Hf3Nb2Al3 (P63/mcm)

Hf3Nb2Al3 was modelled from Ti3Nb2Al3 (P63/mcm; itself made from Hf3Nb2Ga3 by substitution) by replacing Ti by Hf.

The geometry is from PBEsol (VASP, 450 eV cutoff) under symmetry constraints. Values from the machine-learned potential PET-OMAD-S follow a separate relaxation.

Computing times, on virtual CPUs of a shared server
Method | k-points | One run
PBEsol (VASP) | 5×5×6 | 2.8 min on 2 CPUs
PET-OMAD-S | n/a | under 1 s on 1 CPU
One run is the wall time to compute the 16-atom cell from scratch, at fixed geometry with those k-points, plus any analysis of its bands, orbitals and charges, which differs between methods.

The density of states is a broadened average over interpolated bands, and can be 20% or more from the value at the Fermi level itself.

{"space_group": "P63/mcm (No. 193)", "abc_angstrom": [8.02, 8.02, 5.278], "angles": [90, 90, 120], "sites": [["Al", "6g", 0, 0.5977, 0.25], ["Hf", "6g", 0, 0.2403, 0.25], ["Nb", "4d", 0.3333, 0.6667, 0]]}

Property | Method and value
Formation energy (eV/atom) | PBEsol gives −0.334, PET-OMAD-S gives −0.320
Volume per atom (Å³) | PBEsol gives 18.37, PET-OMAD-S gives 18.46
Bulk modulus (GPa) | PET-OMAD-S gives 119
Density of states within 0.4 eV of E_F (states/eV per atom) | PBEsol gives 0.72

It has no band gap in PBEsol, and the states at the Fermi level are mainly Hf d and Nb d.

At 0 K, PET-OMAD-S finds no imaginary vibration in a supercell of 32 atoms.